BiNiO2F2 (C2/c)

The starting structure is that of SbFeO2F2 (C2/c), with Fe replaced by Ni, and Sb replaced by Bi.

VASP relaxed the atoms and the lattice in PBE+U, with PBE PAW potentials (O, F, Ni_pv, Bi), a 520 eV cutoff, Gaussian smearing of 0.05 eV, U = 6.2 eV on Ni d and 5×5×5 k-points along the computed cell's own vectors. r2SCAN was run once at that geometry, with no U, from the same starting spins. The spins are collinear and spin–orbit coupling is left out, so no moment has an orbital part. An atom's moment is the part within a sphere round it, so the atoms' moments needn't add up to the cell's. In a test, such moments on V to Ni lay typically 0.2 to 0.4 μB from measured ordered moments. In a test, a search of spin orders like the one below ended with antiparallel spins for three in four known antiferromagnets, and with parallel ones for seven in eight ferromagnets.

Computing times, on virtual CPUs of a shared Intel Xeon server
Method | k-points | Work | Runs | Total CPU time
PBE+U (VASP) | 5×5×5 | 1 cell of 12 atoms, relaxed | 36 | 21 h
r2SCAN (VASP) | 5×5×5 | 1 cell of 12 atoms, fixed geometry | 1 | 93 min
A total includes any relaxation, mostly from another method's geometry, and further runs for band edges, spin states, other properties or references, whose cells and meshes can differ.

The PBE+U formation energy is against the pure elements, each relaxed by the same method but with no U on Ni. It includes the fitted corrections of Wang et al. (2021) that the Materials Project uses: −0.687 eV for each O, −0.462 eV for each F and −2.541 eV for each Ni. In a test on known compounds, such values lay typically 0.05 eV per atom from measured enthalpies, and over 0.18 in one case of ten. It doesn't show whether the crystal is stable against other compounds.

The crystal is monoclinic (C2/c). Its 12-atom cell in JSON:
{"lattice_angstrom": [[5.9251, -2.6778, -0.4699], [5.9251, 2.6778, -0.4699], [-1.7337, 0.0, 5.1589]], "species": ["O", "O", "O", "O", "F", "F", "F", "F", "Ni", "Ni", "Bi", "Bi"], "fractional": [[0.9801, 0.2014, 0.9549], [0.7986, 0.0199, 0.5451], [0.0199, 0.7986, 0.0451], [0.2014, 0.9801, 0.4549], [0.6085, 0.7586, 0.1321], [0.2414, 0.3915, 0.3679], [0.3915, 0.2414, 0.8679], [0.7586, 0.6085, 0.6321], [0.0, 0.5, 0.0], [0.5, 0.0, 0.5], [0.7677, 0.2323, 0.25], [0.2323, 0.7677, 0.75]]}

Spin moments in μB, in the same order of atoms:
PBE+U: 0.42 0.42 0.42 0.42 0.06 0.06 0.06 0.06 1.87 1.87 −0.02 −0.02
r2SCAN: 0.42 0.42 0.42 0.42 0.09 0.09 0.09 0.09 1.87 1.87 −0.04 −0.04

Net spin moment of the 12-atom cell: PBE+U gives 6.00 μB, r2SCAN gives 6.00 μB
Formation energy: PBE+U gives −1.780 eV/atom
Volume: PBE+U gives 13.28 Å³ per atom

In PBE+U the state given has parallel spins, and a gap at the computed k-points. Its spins started with sizes of 3 μB on Ni. The crystal was first relaxed from a start with parallel spins, and two other patterns of signs were then tried at that geometry. The first state is the one given. The nearest other had antiparallel spins that cancel, and lay 176 meV per atom of Ni above it. An order that wasn't tried may lie lower. The relaxation kept the symmetry of the atoms and their starting spins. Any distortions of under 0.02 Å were then averaged out.